Relaxed structures from a DFT study of Pd on Mg's site in MgO (Fm-3m)

They can include metastable forms and reference structures, such as a clean host or a free molecule. Learned potentials proposed many of the starting structures, and made any amorphous part.

A periodic cell (Mg79O80Pd, charge +2), relaxed in r2SCAN:
160
Lattice="-4.204 8.408 8.408 -8.408 8.408 -4.204 -4.204 -8.408 8.408" pbc="T T T"
O -8.408 8.408 -2.168
O -4.205 4.203 -2.102
Mg -8.409 6.268 -2.065
O -6.32 6.317 -2.114
Pd -0.002 -0.001 0.006
O -4.2 2.087 0
Mg -2.14 2.139 0
Mg -8.41 4.197 0.008
O -6.311 4.204 -0.002
Mg -4.212 4.21 -0.001
Mg -10.513 6.302 0.008
O -8.409 6.32 -0.005
Mg -6.304 6.301 0.007
O -10.493 8.408 -0.006
Mg -10.513 10.513 0.008
Mg -8.41 8.407 0.074
Mg -6.306 -0.001 2.102
O -4.195 -0.001 2.085
Mg -2.138 0 2.139
O -10.524 2.09 2.116
Mg -8.403 2.106 2.099
O -6.307 2.099 2.102
Mg -4.211 2.106 2.105
O -2.09 2.09 2.089
Mg -10.507 4.211 2.101
O -8.412 4.202 2.106
Mg -6.307 4.203 2.102
O -4.202 4.203 2.098
O -10.509 6.306 2.104
Mg -8.409 6.302 2.113
O -6.307 6.307 2.103
Mg -10.513 8.407 2.114
O -8.406 8.407 2.12
Mg -6.307 8.407 2.103
O -10.509 10.509 2.104
Mg -8.409 10.513 2.113
Mg -10.507 12.603 2.101
O -2.103 -4.205 4.204
Mg -6.297 -2.106 4.204
O -4.197 -2.101 4.202
O -10.58 -0.001 4.204
Mg -8.337 0 4.205
O -6.291 -0.001 4.201
Mg -4.205 0 4.21
Mg -10.474 2.139 4.205
O -8.414 2.087 4.204
Mg -6.297 2.105 4.204
O -4.197 2.1 4.202
O -10.525 4.198 4.206
Mg -8.402 4.21 4.205
O -6.303 4.204 4.207
Mg -4.204 4.197 4.197
O -2.103 4.204 4.204
Mg -10.508 6.315 4.207
O -8.406 6.307 4.212
Mg -6.31 6.301 4.199
O -4.205 6.32 4.21
O -10.508 8.407 4.211
Mg -8.415 8.408 4.206
O -6.29 8.407 4.214
Mg -10.508 10.5 4.207
O -8.406 10.508 4.212
O -10.525 12.617 4.206
Mg -6.309 -4.196 6.303
O -4.203 -4.21 6.321
Mg -8.402 -2.106 6.308
O -6.305 -2.102 6.304
Mg -4.202 -2.093 6.304
Mg -10.474 -0.001 6.341
O -8.415 -0.001 6.289
Mg -6.295 0 6.309
O -4.198 -0.001 6.303
Mg -12.614 2.139 6.343
O -10.524 2.09 6.294
Mg -8.402 2.105 6.308
O -6.305 2.101 6.304
Mg -4.202 2.092 6.304
O -12.615 4.198 6.292
Mg -10.509 4.211 6.31
O -8.409 4.203 6.306
Mg -6.309 4.195 6.302
O -4.203 4.208 6.321
Mg -12.615 6.315 6.309
O -10.513 6.306 6.308
Mg -8.416 6.302 6.305
O -6.293 6.317 6.32
Mg -4.205 6.267 6.269
O -12.62 8.408 6.309
Mg -10.523 8.407 6.304
O -8.403 8.407 6.324
Mg -6.344 8.408 6.271
Mg -12.615 10.5 6.309
O -10.513 10.509 6.308
Mg -8.416 10.513 6.305
O -12.615 12.617 6.292
Mg -10.509 12.604 6.31
O -4.205 -6.376 8.408
O -6.292 -4.21 8.407
Mg -4.205 -4.131 8.408
O -8.412 -2.101 8.401
Mg -6.309 -2.093 8.406
O -4.205 -2.089 8.409
O -10.528 -0.001 8.399
Mg -8.403 0 8.408
O -6.31 -0.001 8.402
Mg -4.205 -0.001 8.408
O -12.613 2.087 8.403
Mg -10.508 2.106 8.415
O -8.412 2.1 8.401
Mg -6.309 2.092 8.406
O -4.205 2.088 8.408
Mg -4.205 4.13 8.408
Mg -12.614 4.21 8.416
O -10.515 4.203 8.406
Mg -8.416 4.197 8.407
O -6.292 4.209 8.407
O -12.62 6.307 8.411
Mg -10.521 6.302 8.408
O -8.403 6.32 8.408
Mg -6.344 6.268 8.408
O -4.205 6.374 8.408
Mg -12.614 8.408 8.402
O -10.527 8.407 8.412
Mg -8.481 8.408 8.408
O -6.239 8.407 8.408
O -12.621 10.508 8.411
Mg -10.521 10.513 8.408
Mg -6.311 -4.197 10.512
Mg -8.409 -2.106 10.5
O -6.309 -2.102 10.509
O -8.412 0 10.495
Mg -6.305 0 10.498
O -10.511 2.1 10.511
Mg -8.409 2.105 10.5
O -6.309 2.101 10.508
O -12.616 4.204 10.515
Mg -10.511 4.203 10.511
O -8.406 4.205 10.506
Mg -6.311 4.195 10.512
O -14.728 6.317 10.524
Mg -12.607 6.301 10.507
O -10.511 6.307 10.51
Mg -8.415 6.301 10.514
O -6.294 6.317 10.497
Mg -14.68 8.407 10.473
O -12.622 8.407 10.527
Mg -8.408 0 12.542
Mg -6.305 -2.106 12.605
O -6.325 0 12.618
Mg -10.514 2.106 12.607
O -8.409 2.087 12.618
Mg -6.305 2.105 12.605
Mg -12.605 4.197 12.614
O -10.507 4.202 12.615
Mg -8.408 4.21 12.605
Mg -14.678 6.267 12.614
O -12.618 6.32 12.612
O -10.497 2.09 14.728
Mg -8.409 2.14 14.677
O -8.409 -0.001 14.785

A periodic cell (Mg79O80Pd, charge -2), relaxed in r2SCAN:
160
Lattice="-4.204 8.408 8.408 -8.408 8.408 -4.204 -4.204 -8.408 8.408" pbc="T T T"
O -4.206 4.208 -2.101
Mg -8.414 6.348 -2.144
O -6.308 6.306 -2.1
O -8.437 8.359 -1.799
O -4.233 2.125 -0.003
Mg -2.062 2.058 -0.004
Mg -8.416 4.211 0.005
O -6.31 4.211 0.002
Mg -4.205 4.207 -0.005
Mg -10.501 6.319 -0.004
Mg -6.325 6.319 -0.005
Mg -10.504 10.505 -0.004
O -8.414 6.275 0.051
Mg -8.418 8.405 0.095
Mg -2.058 -0.001 2.048
Mg -6.303 0.004 2.099
O -4.232 0.005 2.116
O -10.511 2.106 2.104
Mg -8.416 2.095 2.117
O -6.305 2.11 2.102
Mg -4.197 2.099 2.089
O -2.105 2.107 2.102
Mg -10.525 4.204 2.115
O -8.41 4.198 2.111
Mg -6.308 4.208 2.104
O -4.207 4.203 2.099
O -10.513 6.316 2.112
Mg -8.411 6.293 2.117
O -6.308 6.306 2.106
Mg -10.524 8.413 2.111
O -8.417 8.413 2.127
Mg -6.307 8.412 2.107
O -10.513 10.513 2.11
Mg -8.41 10.529 2.114
Mg -10.52 12.621 2.111
O -2.104 -4.201 4.206
Mg -6.294 -2.114 4.204
O -4.204 -2.094 4.195
O -10.216 -0.046 4.179
Mg -8.321 -0.003 4.206
O -6.286 0.005 4.211
Mg -4.198 0.005 4.193
O -2.137 0.006 4.247
Mg -10.553 2.062 4.204
O -8.379 2.125 4.21
Mg -6.298 2.12 4.204
O -4.205 2.107 4.199
O -10.488 4.246 4.208
Mg -8.411 4.203 4.211
O -6.305 4.211 4.205
Mg -4.2 4.211 4.205
O -2.104 4.207 4.204
Mg -10.497 6.319 4.209
O -8.403 6.31 4.208
Mg -6.294 6.317 4.213
O -4.202 6.283 4.17
O -10.517 8.417 4.202
Mg -8.399 8.413 4.214
O -6.327 8.412 4.176
Mg -10.501 10.515 4.209
O -8.404 10.516 4.207
O -10.493 12.591 4.207
Pd -12.512 0.233 4.336
Mg -6.296 -4.204 6.319
O -4.205 -4.149 6.275
Mg -8.416 -2.09 6.296
O -6.303 -2.089 6.308
Mg -4.204 -2.086 6.291
Mg -10.562 0 6.258
O -8.379 0.006 6.333
Mg -6.303 0.006 6.318
O -4.214 0.009 6.313
Mg -12.618 2.066 6.266
O -10.511 2.109 6.31
Mg -8.416 2.099 6.299
O -6.303 2.103 6.308
Mg -4.204 2.105 6.297
O -12.616 4.245 6.332
Mg -10.523 4.204 6.298
O -8.411 4.206 6.307
Mg -6.301 4.213 6.316
O -4.205 4.178 6.286
Mg -12.618 6.32 6.324
O -10.518 6.315 6.306
Mg -8.404 6.316 6.318
O -6.312 6.3 6.301
O -12.609 8.417 6.306
Mg -10.516 8.413 6.3
O -8.443 8.413 6.279
Mg -12.617 10.515 6.32
O -10.517 10.513 6.307
Mg -8.403 10.508 6.316
O -12.615 12.591 6.327
Mg -10.519 12.622 6.301
Mg -4.207 6.353 6.352
Mg -6.259 8.405 6.353
O -4.237 -5.974 8.372
O -6.341 -4.15 8.409
Mg -4.21 -4.091 8.405
O -8.422 -2.093 8.409
Mg -6.327 -2.085 8.407
O -4.207 -2.063 8.412
O -10.495 0.006 8.444
Mg -8.423 0.005 8.404
O -6.307 0.009 8.418
Mg -4.208 0.011 8.411
O -12.618 2.126 8.442
Mg -10.527 2.097 8.404
O -8.417 2.105 8.411
Mg -6.32 2.105 8.408
O -4.206 2.093 8.411
Mg -12.62 4.205 8.409
O -10.517 4.201 8.411
Mg -8.411 4.21 8.404
O -6.33 4.178 8.409
Mg -4.208 4.156 8.408
O -4.216 6.096 8.398
O -12.615 6.311 8.417
Mg -10.521 6.297 8.409
O -8.448 6.281 8.406
Mg -6.265 6.353 8.404
O -14.692 8.413 8.385
Mg -12.619 8.413 8.421
O -10.523 8.413 8.4
Mg -8.475 8.407 8.4
O -6.556 8.381 8.388
O -12.614 10.515 8.416
Mg -10.518 10.526 8.41
Mg -6.3 -4.204 10.499
Mg -8.412 -2.11 10.504
O -6.308 -2.09 10.508
O -8.404 0.005 10.5
Mg -6.301 0.006 10.511
O -10.512 2.11 10.513
Mg -8.411 2.117 10.507
O -6.308 2.103 10.508
O -12.613 4.212 10.514
Mg -10.512 4.208 10.512
O -8.411 4.21 10.509
Mg -6.301 4.213 10.504
O -14.715 6.302 10.506
Mg -12.62 6.319 10.527
O -10.509 6.306 10.51
Mg -8.402 6.317 10.497
O -6.312 6.302 10.51
O -12.571 8.412 10.486
Mg -14.763 8.406 10.562
Mg -6.317 -2.092 12.62
Mg -8.407 -0.001 12.552
Mg -10.498 2.098 12.622
O -8.406 2.124 12.588
Mg -6.316 2.1 12.622
Mg -12.611 4.212 12.619
O -10.505 4.2 12.613
Mg -8.404 4.206 12.616
Mg -14.759 6.35 12.611
O -12.566 6.276 12.617
O -8.421 -0.024 14.476
O -10.515 2.105 14.711
Mg -8.411 2.058 14.757

A periodic cell (Mg79O80Pd, charge -1, atomic moments summing to 1 μB), relaxed in r2SCAN:
160
Lattice="-4.204 8.408 8.408 -8.408 8.408 -4.204 -4.204 -8.408 8.408" pbc="T T T"
O -4.204 4.204 -2.102
Mg -8.409 6.325 -2.115
O -6.303 6.31 -2.104
O -8.411 8.408 -1.942
Pd 0 0 0
O -4.244 2.128 -0.004
Mg -2.108 2.064 -0.001
Mg -8.413 4.208 0
O -6.314 4.215 -0.002
Mg -4.209 4.204 -0.003
O -8.413 6.295 0.016
Mg -6.312 6.314 -0.004
Mg -8.412 8.408 0.036
Mg -6.306 0 2.102
O -4.241 0 2.123
Mg -2.107 0 2.064
O -10.506 2.099 2.105
Mg -8.404 2.098 2.111
O -6.306 2.109 2.102
Mg -4.209 2.099 2.093
O -2.106 2.099 2.099
Mg -10.512 4.199 2.108
O -8.408 4.203 2.103
Mg -6.306 4.208 2.102
O -4.205 4.203 2.101
O -10.511 6.306 2.104
Mg -8.409 6.299 2.105
O -6.306 6.306 2.102
Mg -10.518 8.408 2.102
O -8.414 8.408 2.106
Mg -6.306 8.408 2.102
O -10.511 10.51 2.104
Mg -8.409 10.516 2.105
Mg -10.512 12.617 2.108
O -2.102 -4.204 4.204
Mg -6.294 -2.118 4.206
O -4.203 -2.106 4.201
Mg -2.101 -2.097 4.201
O -10.233 0 4.206
Mg -8.317 0 4.21
O -6.286 0 4.213
Mg -4.203 0 4.2
O -2.121 0 4.217
Mg -10.504 2.064 4.205
O -8.368 2.128 4.208
Mg -6.294 2.117 4.206
O -4.203 2.106 4.202
Mg -2.102 2.097 4.201
O -10.497 4.214 4.204
Mg -8.403 4.204 4.207
O -6.299 4.214 4.206
Mg -4.199 4.208 4.203
O -2.102 4.204 4.204
Mg -10.506 6.305 4.204
O -8.406 6.305 4.202
Mg -6.3 6.314 4.208
O -4.2 6.295 4.188
O -10.518 8.408 4.195
Mg -8.408 8.408 4.203
O -6.319 8.408 4.189
Mg -10.506 10.511 4.204
O -8.406 10.511 4.202
O -10.497 12.602 4.204
Mg -6.302 -4.211 6.313
O -4.202 -4.195 6.296
Mg -8.401 -2.098 6.303
O -6.297 -2.105 6.31
Mg -4.201 -2.104 6.301
Mg -10.509 0 6.272
O -8.369 0 6.336
Mg -6.296 0 6.32
O -4.207 0 6.309
Mg -12.614 2.083 6.293
O -10.507 2.098 6.304
Mg -8.401 2.098 6.303
O -6.296 2.104 6.31
Mg -4.201 2.104 6.301
O -12.615 4.213 6.316
Mg -10.514 4.197 6.298
O -8.408 4.204 6.306
Mg -6.302 4.211 6.313
O -4.202 4.194 6.296
Mg -12.615 6.304 6.31
O -10.52 6.303 6.302
Mg -8.415 6.31 6.309
O -6.309 6.31 6.308
Mg -4.203 6.325 6.319
O -12.61 8.408 6.302
Mg -10.521 8.408 6.292
O -8.447 8.408 6.276
Mg -6.307 8.408 6.339
Mg -12.615 10.512 6.31
O -10.52 10.512 6.302
Mg -8.415 10.506 6.309
O -12.614 12.602 6.316
Mg -10.514 12.619 6.299
O -4.204 -6.167 8.408
O -6.319 -4.194 8.408
Mg -4.204 -4.177 8.408
O -8.41 -2.103 8.41
Mg -6.311 -2.103 8.408
O -4.204 -2.097 8.408
O -10.497 0 8.423
Mg -8.408 0 8.408
O -6.299 0 8.417
Mg -4.204 0 8.408
O -12.617 2.113 8.424
Mg -10.516 2.094 8.404
O -8.41 2.103 8.409
Mg -6.311 2.103 8.408
O -4.204 2.097 8.408
Mg -12.617 4.2 8.409
O -10.518 4.193 8.406
Mg -8.413 4.204 8.405
O -6.319 4.194 8.408
Mg -4.204 4.177 8.408
O -4.204 6.167 8.408
O -12.613 6.302 8.41
Mg -10.522 6.29 8.406
O -8.448 6.28 8.404
Mg -6.312 6.344 8.407
O -14.696 8.408 8.394
Mg -12.614 8.408 8.411
O -10.53 8.408 8.398
Mg -8.5 8.408 8.402
O -6.583 8.408 8.405
O -12.613 10.514 8.41
Mg -10.522 10.525 8.406
Mg -6.304 -4.209 10.503
Mg -8.407 -2.108 10.507
O -6.305 -2.102 10.507
O -8.402 0 10.506
Mg -6.298 0 10.509
O -10.51 2.102 10.51
Mg -8.407 2.109 10.507
O -6.305 2.102 10.507
O -12.612 4.205 10.511
Mg -10.51 4.2 10.51
O -8.409 4.205 10.509
Mg -6.304 4.209 10.503
O -14.71 6.309 10.513
Mg -12.608 6.309 10.519
O -10.51 6.299 10.51
Mg -8.413 6.31 10.501
O -6.31 6.309 10.507
Mg -14.71 8.408 10.547
O -12.575 8.408 10.488
Mg -6.307 -2.097 12.615
Mg -8.404 0 12.575
Mg -10.504 2.094 12.616
O -8.404 2.113 12.596
Mg -6.307 2.097 12.615
Mg -12.607 4.204 12.615
O -10.503 4.193 12.613
Mg -8.403 4.2 12.611
Mg -14.708 6.344 12.613
O -12.572 6.28 12.616
O -8.406 0 14.553
O -10.513 2.098 14.716
Mg -8.407 2.082 14.727

A periodic cell (Mg79O80Pd, charge +1, atomic moments summing to 1 μB), relaxed in r2SCAN:
160
Lattice="-4.204 8.408 8.408 -8.408 8.408 -4.204 -4.204 -8.408 8.408" pbc="T T T"
O -4.204 4.204 -2.102
Mg -8.409 6.285 -2.081
O -6.312 6.316 -2.112
O -8.409 8.408 -2.135
Pd 0 0 0
O -4.222 2.109 -0.001
Mg -2.147 2.106 -0.001
Mg -8.41 4.203 0.003
O -6.313 4.212 -0.003
Mg -4.212 4.208 -0.001
O -8.41 6.319 -0.006
Mg -6.303 6.307 0
O -10.502 8.408 -0.008
Mg -8.41 8.408 0.041
Mg -6.306 0 2.102
O -4.219 0 2.106
Mg -2.147 0 2.105
O -10.515 2.093 2.112
Mg -8.397 2.106 2.101
O -6.306 2.107 2.102
Mg -4.215 2.106 2.103
O -2.098 2.093 2.092
Mg -10.506 4.206 2.103
O -8.409 4.207 2.102
Mg -6.306 4.208 2.102
O -4.203 4.207 2.102
O -10.509 6.306 2.102
Mg -8.409 6.304 2.107
O -6.306 6.311 2.102
Mg -10.514 8.408 2.107
O -8.407 8.408 2.109
Mg -6.306 8.408 2.102
O -10.509 10.511 2.102
Mg -8.409 10.512 2.107
Mg -10.506 12.61 2.103
O -2.102 -4.204 4.204
Mg -6.297 -2.109 4.206
O -4.2 -2.105 4.204
Mg -2.106 -2.102 4.205
O -10.389 0 4.203
Mg -8.348 0 4.206
O -6.294 0 4.207
Mg -4.208 0 4.207
Mg -10.466 2.106 4.204
O -8.39 2.109 4.204
Mg -6.297 2.109 4.206
O -4.2 2.105 4.204
Mg -2.106 2.103 4.205
O -10.518 4.195 4.204
Mg -8.4 4.208 4.205
O -6.299 4.212 4.207
Mg -4.202 4.203 4.201
O -2.102 4.204 4.204
Mg -10.51 6.309 4.204
O -8.408 6.306 4.207
Mg -6.309 6.307 4.204
O -4.202 6.319 4.21
O -10.513 8.408 4.204
Mg -8.416 8.408 4.204
O -6.297 8.408 4.215
Mg -10.51 10.507 4.204
O -8.408 10.511 4.207
O -10.518 12.622 4.204
Mg -6.308 -4.204 6.307
O -4.201 -4.212 6.316
Mg -8.396 -2.104 6.307
O -6.299 -2.106 6.309
Mg -4.202 -2.099 6.305
Mg -10.466 0 6.307
O -8.39 0 6.311
Mg -6.296 0 6.311
O -4.2 0 6.304
Mg -12.613 2.124 6.327
O -10.516 2.092 6.296
Mg -8.395 2.104 6.307
O -6.299 2.106 6.309
Mg -4.202 2.099 6.305
O -12.615 4.196 6.295
Mg -10.509 4.204 6.305
O -8.408 4.204 6.306
Mg -6.307 4.204 6.307
O -4.201 4.212 6.317
Mg -12.614 6.309 6.307
O -10.517 6.302 6.303
Mg -8.421 6.304 6.305
O -6.3 6.317 6.316
Mg -4.203 6.285 6.285
O -12.616 8.408 6.308
Mg -10.521 8.408 6.301
O -8.426 8.408 6.301
Mg -6.351 8.408 6.305
Mg -12.614 10.507 6.307
O -10.517 10.514 6.303
Mg -8.421 10.512 6.305
O -12.615 12.62 6.295
Mg -10.508 12.612 6.305
O -4.204 -6.336 8.408
O -6.298 -4.213 8.408
Mg -4.204 -4.163 8.408
O -8.408 -2.102 8.405
Mg -6.306 -2.099 8.408
O -4.204 -2.098 8.408
O -10.519 0 8.397
Mg -8.4 0 8.408
O -6.303 0 8.408
Mg -4.204 0 8.408
O -12.614 2.09 8.402
Mg -10.508 2.101 8.408
O -8.408 2.103 8.405
Mg -6.306 2.099 8.408
O -4.204 2.098 8.408
Mg -12.614 4.205 8.411
O -10.517 4.196 8.405
Mg -8.416 4.2 8.407
O -6.298 4.214 8.408
Mg -4.204 4.163 8.408
Mg -14.71 6.306 8.407
O -12.616 6.303 8.408
Mg -10.519 6.299 8.406
O -8.426 6.299 8.407
Mg -6.351 6.303 8.408
O -4.204 6.336 8.408
Mg -12.608 8.408 8.405
O -10.522 8.408 8.405
Mg -8.467 8.408 8.406
O -6.427 8.408 8.409
Mg -14.71 10.511 8.407
O -12.616 10.513 8.408
Mg -10.519 10.517 8.406
Mg -6.31 -4.202 10.509
Mg -8.407 -2.103 10.505
O -6.307 -2.102 10.51
O -8.409 0 10.503
Mg -6.302 0 10.505
O -10.51 2.097 10.51
Mg -8.407 2.104 10.505
O -6.307 2.103 10.51
O -12.613 4.201 10.51
Mg -10.51 4.2 10.51
O -8.407 4.202 10.51
Mg -6.31 4.202 10.509
O -14.719 6.315 10.52
Mg -12.601 6.302 10.509
O -10.51 6.301 10.51
Mg -8.419 6.302 10.511
O -6.302 6.315 10.5
Mg -14.669 8.408 10.507
O -12.596 8.408 10.506
Mg -8.406 0 12.571
O -6.315 0 12.62
Mg -10.512 2.101 12.612
O -8.406 2.09 12.618
Mg -12.604 4.2 12.613
O -10.503 4.196 12.615
Mg -8.406 4.205 12.609
Mg -14.669 6.302 12.612
O -12.594 6.299 12.613
O -8.407 0 14.747
O -10.504 2.092 14.724
Mg -8.407 2.124 14.693

A periodic cell (Mg38O39Pd, charge +2), relaxed in HSE06:
78
Lattice="-6.306 4.204 6.306 -6.306 -6.306 4.204 6.306 4.204 6.306" pbc="T T T"
Pd 0.002 0.002 0.002
O 0.002 0.003 2.011
O -2.092 -2.091 2.094
Mg -2.134 0.004 2.134
Mg -4.168 -4.17 4.204
O -4.217 -2.102 4.204
Mg -2.105 -2.099 4.2
Mg -4.199 0.008 4.207
O -2.088 0.001 4.2
O -4.209 2.113 4.214
Mg -2.1 2.103 4.205
O 0.002 2.088 4.2
Mg 2.105 2.105 4.205
Mg 0.001 0.007 4.264
Mg -6.305 -4.174 6.337
O -4.211 -4.212 6.297
O -6.305 -2.117 6.291
Mg -4.199 -2.106 6.303
O -2.087 -2.1 6.31
Mg -6.304 -0.057 6.312
O -4.216 0.004 6.306
Mg -2.104 0 6.31
O 0.002 -0.013 6.323
Mg -4.169 2.071 6.307
O -2.104 2.115 6.309
Mg 0.002 2.103 6.309
O 2.107 2.114 6.309
O -6.304 2.196 6.307
O -8.41 -2.103 8.419
Mg -6.304 -2.103 8.408
O -4.199 -2.102 8.418
Mg -2.134 -2.102 8.376
Mg -8.407 0.001 8.408
O -6.305 0.005 8.391
Mg -4.203 0.002 8.409
O -2.093 -0.008 8.416
Mg 0.001 0.033 8.379
Mg -6.304 2.073 8.437
O -4.209 2.113 8.399
Mg -2.1 2.104 8.409
O 0.002 2.1 8.425
Mg 2.104 2.104 8.408
Mg -4.168 4.206 8.441
O -2.104 4.208 8.397
Mg 0.002 4.209 8.409
O 2.107 4.208 8.397
O -10.598 -2.1 10.51
Mg -8.345 -2.101 10.51
O -6.303 -2.1 10.511
Mg -4.261 -2.101 10.509
O -2.009 -2.1 10.51
O 0.002 -0.09 10.508
O -8.41 -0.01 10.507
Mg -6.304 0.003 10.507
O -4.199 -0.009 10.508
Mg -2.134 0.033 10.509
O -6.305 2.119 10.494
Mg -4.199 2.106 10.505
O -2.088 2.1 10.511
Mg 0.001 2.163 10.504
O -4.216 4.207 10.508
Mg -2.104 4.21 10.512
O 0.001 4.223 10.525
O -2.092 6.316 10.52
Mg 0.003 6.28 10.479
Mg -8.408 0.002 12.611
O -6.305 0.018 12.615
Mg -4.203 0.001 12.612
O -2.093 -0.006 12.603
Mg -6.305 2.099 12.554
O -4.216 2.103 12.614
Mg -2.105 2.1 12.61
Mg -4.199 4.203 12.617
O -2.087 4.21 12.612
Mg -2.134 6.277 12.613
Mg -4.169 2.103 14.681
O -4.21 4.197 14.724
O -6.304 2.102 14.807

A periodic cell (Mg38O39Pd, charge +1, net moment 1 μB), relaxed in HSE06:
78
Lattice="-6.306 4.204 6.306 -6.306 -6.306 4.204 6.306 4.204 6.306" pbc="T T T"
O -0.002 -0.004 2.037
O -2.103 -2.097 2.084
Mg -2.147 -0.003 2.093
Mg -4.163 -4.207 4.195
O -4.213 -2.113 4.197
Mg -2.105 -2.101 4.191
Mg -4.205 0 4.199
O -2.097 -0.005 4.187
Mg -0.003 -0.003 4.23
O -4.208 2.107 4.204
Mg -2.099 2.095 4.193
O -0.003 2.081 4.186
Mg 2.094 2.095 4.193
Mg -6.309 -4.192 6.314
O -4.208 -4.216 6.288
O -6.308 -2.119 6.28
Mg -4.205 -2.109 6.293
O -2.097 -2.104 6.305
Mg -6.309 -0.037 6.299
O -4.213 0.004 6.295
Mg -2.106 -0.008 6.301
O -0.003 -0.021 6.311
O -6.308 2.149 6.297
Mg -4.163 2.098 6.297
O -2.084 2.088 6.299
Mg -0.002 2.091 6.3
O 2.081 2.087 6.299
O -8.391 -2.108 8.389
Mg -6.308 -2.108 8.392
O -4.225 -2.108 8.389
Mg -2.147 -2.106 8.399
Mg -8.405 -0.002 8.396
O -6.308 0.005 8.382
Mg -4.212 -0.002 8.396
O -2.102 -0.013 8.408
Mg -0.002 0.014 8.384
Mg -6.309 2.08 8.414
O -4.209 2.107 8.39
Mg -2.099 2.097 8.402
O -0.003 2.09 8.416
Mg 2.094 2.097 8.403
Mg -4.163 4.201 8.399
O -2.085 4.203 8.41
Mg -0.002 4.203 8.406
O 2.081 4.203 8.41
O -10.402 -2.106 10.501
Mg -8.36 -2.106 10.501
O -6.309 -2.106 10.501
Mg -4.258 -2.106 10.501
O -2.216 -2.106 10.501
O -0.002 -0.054 10.502
O -8.391 0.007 10.499
Mg -6.308 0.003 10.499
O -4.226 0.007 10.499
Mg -2.147 -0.003 10.501
O -6.308 2.116 10.487
Mg -4.205 2.103 10.497
O -2.098 2.091 10.503
Mg -0.002 2.132 10.5
O -4.214 4.198 10.493
Mg -2.106 4.204 10.505
O -0.003 4.214 10.518
O -2.103 6.311 10.51
Mg -0.003 6.286 10.484
Mg -8.405 0 12.605
O -6.309 0.014 12.612
Mg -4.212 0 12.605
O -2.103 -0.012 12.594
Mg -6.308 2.097 12.569
O -4.214 2.1 12.611
Mg -2.105 2.095 12.599
Mg -4.206 4.196 12.607
O -2.098 4.208 12.601
Mg -2.147 6.302 12.604
Mg -4.163 2.098 14.705
O -4.208 4.192 14.714
O -6.308 2.098 14.761
Pd -6.309 2.098 16.807

A periodic cell (Mg38O39Pd, net moment 2 μB), relaxed in HSE06:
78
Lattice="-6.306 4.204 6.306 -6.306 -6.306 4.204 6.306 4.204 6.306" pbc="T T T"
O -2.097 -2.099 2.093
Mg -2.111 -0.001 2.106
O 0.001 -0.001 2.186
Mg -4.193 -4.197 4.197
O -4.198 -2.096 4.196
Mg -2.103 -2.099 4.198
Mg -4.201 0.001 4.205
O -2.106 0.002 4.206
Mg 0.001 0.002 4.224
O -4.206 2.106 4.205
Mg -2.098 2.1 4.203
O 0.001 2.105 4.204
Mg 2.099 2.1 4.203
Mg -6.305 -4.199 6.308
O -4.206 -4.212 6.296
O -6.305 -2.099 6.301
Mg -4.201 -2.107 6.297
O -2.107 -2.107 6.294
Mg -6.305 -0.027 6.31
O -4.197 -0.01 6.305
Mg -2.102 -0.006 6.303
O 0.001 0.001 6.296
O -6.305 2.011 6.304
Mg -4.193 2.091 6.304
O -2.092 2.093 6.305
Mg 0.001 2.098 6.301
O 2.095 2.093 6.305
O -8.399 -2.107 8.396
Mg -6.305 -2.109 8.4
O -4.21 -2.107 8.396
Mg -2.11 -2.105 8.395
Mg -8.405 -0.005 8.403
O -6.305 -0.011 8.413
Mg -4.206 -0.005 8.403
O -2.098 -0.007 8.408
Mg 0.001 0.006 8.393
Mg -6.305 2.092 8.414
O -4.206 2.105 8.399
Mg -2.098 2.104 8.404
O 0.002 2.109 8.394
Mg 2.101 2.104 8.404
Mg -4.193 4.203 8.412
O -2.093 4.206 8.411
Mg 0.001 4.207 8.407
O 2.095 4.206 8.411
O -10.418 -2.104 10.505
Mg -8.378 -2.104 10.506
O -6.305 -2.104 10.506
Mg -4.232 -2.104 10.506
O -2.192 -2.104 10.505
O -8.398 0.005 10.502
Mg -6.305 0.001 10.507
O -4.211 0.005 10.502
Mg -2.111 0.007 10.504
O 0.001 0.087 10.503
O -6.305 2.098 10.512
Mg -4.202 2.104 10.504
O -2.107 2.108 10.502
Mg 0.001 2.125 10.498
O -4.197 4.206 10.512
Mg -2.102 4.205 10.51
O 0.001 4.198 10.506
O -2.098 6.31 10.511
Mg 0.001 6.297 10.5
Mg -8.404 -0.001 12.604
O -6.305 -0.007 12.603
Mg -4.206 -0.001 12.604
O -2.098 -0.008 12.602
Mg -6.305 2.096 12.583
O -4.197 2.097 12.6
Mg -2.103 2.097 12.603
Mg -4.201 4.198 12.609
O -2.106 4.194 12.611
Mg -2.111 6.295 12.61
O -6.305 2.099 14.621
Mg -4.193 2.099 14.701
O -4.207 4.197 14.714
Pd -6.305 2.1 16.812
